Relaxed structures: MgSiO3

Biaxial strain was applied to MgSiO3 in the (11-20) plane. Positive strain is tensile. The atoms and the rest of the lattice relaxed, so that the only stress is the imposed one.

MgSiO3 (R-3), relaxed in HSE06 (VASP):
{"group": "R-3", "cell": {"a": 4.724, "c": 13.55}, "sites": [["Mg", "6c", 0, 0, 0.1401], ["O", "18f", 0.0114, 0.6304, 0.9266], ["Si", "6c", 0, 0, 0.3419]]}

MgSiO3 (R-3), -3% biaxial strain in the (11-20) plane, relaxed in HSE06 (VASP):
{"group": "P-1", "cell": {"a": 4.636, "b": 4.64, "c": 5.118, "alpha": 63.4, "beta": 64.11, "gamma": 62.36}, "sites": [["Mg", "2i", 0.1454, 0.1398, 0.5792], ["O", "2i", 0.0599, 0.4577, 0.7756], ["O", "2i", 0.294, 0.9346, 0.2223], ["O", "2i", 0.4565, 0.7053, 0.7743], ["Si", "2i", 0.3419, 0.3403, 0.9715]]}

MgSiO3 (R-3), -3% biaxial strain in the (11-20) plane, relaxed in PBEsol (VASP):
{"group": "P-1", "cell": {"a": 4.66, "b": 4.665, "c": 5.132, "alpha": 63.33, "beta": 64.05, "gamma": 62.38}, "sites": [["Mg", "2i", 0.1452, 0.1394, 0.5799], ["O", "2i", 0.0596, 0.4588, 0.7742], ["O", "2i", 0.2935, 0.9343, 0.2237], ["O", "2i", 0.4571, 0.7061, 0.7729], ["Si", "2i", 0.3421, 0.3406, 0.9706]]}

MgSiO3 (R-3), -3% biaxial strain in the (11-20) plane, relaxed in r2SCAN (VASP):
{"group": "P-1", "cell": {"a": 4.643, "b": 4.647, "c": 5.116, "alpha": 63.35, "beta": 64.06, "gamma": 62.36}, "sites": [["Mg", "2i", 0.1457, 0.1403, 0.5777], ["O", "2i", 0.0602, 0.4574, 0.7746], ["O", "2i", 0.2929, 0.9346, 0.2232], ["O", "2i", 0.4562, 0.7063, 0.7734], ["Si", "2i", 0.3424, 0.3408, 0.9699]]}

MgSiO3 (R-3), -1.5% biaxial strain in the (11-20) plane, relaxed in HSE06 (VASP):
{"group": "P-1", "cell": {"a": 4.679, "b": 4.682, "c": 5.197, "alpha": 63.41, "beta": 63.75, "gamma": 61.16}, "sites": [["Mg", "2i", 0.1429, 0.1402, 0.5791], ["O", "2i", 0.0611, 0.4561, 0.7776], ["O", "2i", 0.2951, 0.9364, 0.2214], ["O", "2i", 0.4555, 0.7046, 0.777], ["Si", "2i", 0.3419, 0.3412, 0.9728]]}

MgSiO3 (R-3), -1.5% biaxial strain in the (11-20) plane, relaxed in PBEsol (VASP):
{"group": "P-1", "cell": {"a": 4.704, "b": 4.706, "c": 5.212, "alpha": 63.34, "beta": 63.68, "gamma": 61.17}, "sites": [["Mg", "2i", 0.1427, 0.1399, 0.5796], ["O", "2i", 0.0609, 0.457, 0.7762], ["O", "2i", 0.2945, 0.9362, 0.2228], ["O", "2i", 0.4561, 0.7053, 0.7756], ["Si", "2i", 0.3422, 0.3415, 0.9719]]}

MgSiO3 (R-3), -1.5% biaxial strain in the (11-20) plane, relaxed in r2SCAN (VASP):
{"group": "P-1", "cell": {"a": 4.686, "b": 4.688, "c": 5.195, "alpha": 63.35, "beta": 63.69, "gamma": 61.16}, "sites": [["Mg", "2i", 0.1434, 0.1407, 0.5774], ["O", "2i", 0.0613, 0.4558, 0.7766], ["O", "2i", 0.294, 0.9362, 0.2223], ["O", "2i", 0.4552, 0.7056, 0.7761], ["Si", "2i", 0.3425, 0.3416, 0.9712]]}

MgSiO3 (R-3), +1.5% biaxial strain in the (11-20) plane, relaxed in HSE06 (VASP):
{"group": "P-1", "cell": {"a": 4.687, "b": 4.766, "c": 5.321, "alpha": 90.72, "beta": 115.84, "gamma": 119.41}, "sites": [["Mg", "2i", 0.2819, 0.1423, 0.4189], ["O", "2i", 0.1555, 0.7025, 0.2182], ["O", "2i", 0.2357, 0.9387, 0.7823], ["O", "2i", 0.4834, 0.544, 0.7808], ["Si", "2i", 0.3176, 0.6602, 0.9757]]}

MgSiO3 (R-3), +1.5% biaxial strain in the (11-20) plane, relaxed in PBEsol (VASP):
{"group": "P-1", "cell": {"a": 4.71, "b": 4.791, "c": 5.335, "alpha": 90.73, "beta": 115.89, "gamma": 119.41}, "sites": [["Mg", "2i", 0.2818, 0.1422, 0.4188], ["O", "2i", 0.1567, 0.7032, 0.2196], ["O", "2i", 0.2351, 0.9387, 0.7809], ["O", "2i", 0.4828, 0.5433, 0.7794], ["Si", "2i", 0.317, 0.6599, 0.9749]]}

MgSiO3 (R-3), +1.5% biaxial strain in the (11-20) plane, relaxed in r2SCAN (VASP):
{"group": "P-1", "cell": {"a": 4.694, "b": 4.773, "c": 5.318, "alpha": 90.72, "beta": 115.89, "gamma": 119.41}, "sites": [["Mg", "2i", 0.2832, 0.1429, 0.421], ["O", "2i", 0.1563, 0.7036, 0.2192], ["O", "2i", 0.2344, 0.9385, 0.7812], ["O", "2i", 0.4834, 0.5443, 0.7797], ["Si", "2i", 0.3165, 0.6597, 0.9741]]}

MgSiO3 (R-3), +3% biaxial strain in the (11-20) plane, relaxed in HSE06 (VASP):
{"group": "P-1", "cell": {"a": 4.653, "b": 4.81, "c": 5.367, "alpha": 91.4, "beta": 115.12, "gamma": 118.84}, "sites": [["Mg", "2i", 0.283, 0.1443, 0.4164], ["O", "2i", 0.1529, 0.7013, 0.2161], ["O", "2i", 0.2372, 0.9392, 0.785], ["O", "2i", 0.4834, 0.5428, 0.7821], ["Si", "2i", 0.3191, 0.6623, 0.9773]]}

MgSiO3 (R-3), +3% biaxial strain in the (11-20) plane, relaxed in PBEsol (VASP):
{"group": "P-1", "cell": {"a": 4.675, "b": 4.834, "c": 5.381, "alpha": 91.42, "beta": 115.16, "gamma": 118.83}, "sites": [["Mg", "2i", 0.2832, 0.1444, 0.4166], ["O", "2i", 0.1539, 0.7021, 0.2175], ["O", "2i", 0.2367, 0.9392, 0.7835], ["O", "2i", 0.4829, 0.542, 0.7806], ["Si", "2i", 0.3186, 0.6621, 0.9765]]}

MgSiO3 (R-3), +3% biaxial strain in the (11-20) plane, relaxed in r2SCAN (VASP):
{"group": "P-1", "cell": {"a": 4.659, "b": 4.817, "c": 5.364, "alpha": 91.41, "beta": 115.16, "gamma": 118.84}, "sites": [["Mg", "2i", 0.2845, 0.1451, 0.4189], ["O", "2i", 0.1538, 0.7025, 0.2171], ["O", "2i", 0.2358, 0.939, 0.7839], ["O", "2i", 0.4833, 0.5431, 0.7809], ["Si", "2i", 0.318, 0.6619, 0.9757]]}

MgSiO3 (R-3), +3% biaxial strain in the (11-20) plane, other dimensions held, relaxed in HSE06 (VASP):
{"group": "P-1", "cell": {"a": 4.724, "b": 4.83, "c": 5.403, "alpha": 63.87, "beta": 64.08, "gamma": 60.73}, "sites": [["Mg", "2i", 0.1336, 0.1415, 0.586], ["O", "2i", 0.0609, 0.7007, 0.7839], ["O", "2i", 0.3004, 0.5437, 0.2167], ["O", "2i", 0.4525, 0.0609, 0.7847], ["Si", "2i", 0.3417, 0.3388, 0.9774]]}

MgSiO3 (R-3), +3% biaxial strain in the (11-20) plane, other dimensions held, relaxed in PBEsol (VASP):
{"group": "P-1", "cell": {"a": 4.748, "b": 4.855, "c": 5.418, "alpha": 63.8, "beta": 64.01, "gamma": 60.73}, "sites": [["Mg", "2i", 0.1338, 0.1416, 0.5857], ["O", "2i", 0.0612, 0.7014, 0.7825], ["O", "2i", 0.2995, 0.5429, 0.2182], ["O", "2i", 0.4534, 0.0609, 0.7832], ["Si", "2i", 0.342, 0.3391, 0.9765]]}

MgSiO3 (R-3), +3% biaxial strain in the (11-20) plane, other dimensions held, relaxed in r2SCAN (VASP):
{"group": "P-1", "cell": {"a": 4.73, "b": 4.837, "c": 5.401, "alpha": 63.81, "beta": 64.03, "gamma": 60.73}, "sites": [["Mg", "2i", 0.1346, 0.1424, 0.5833], ["O", "2i", 0.0611, 0.7018, 0.7829], ["O", "2i", 0.2992, 0.544, 0.2179], ["O", "2i", 0.4523, 0.0611, 0.7835], ["Si", "2i", 0.3422, 0.3394, 0.9757]]}
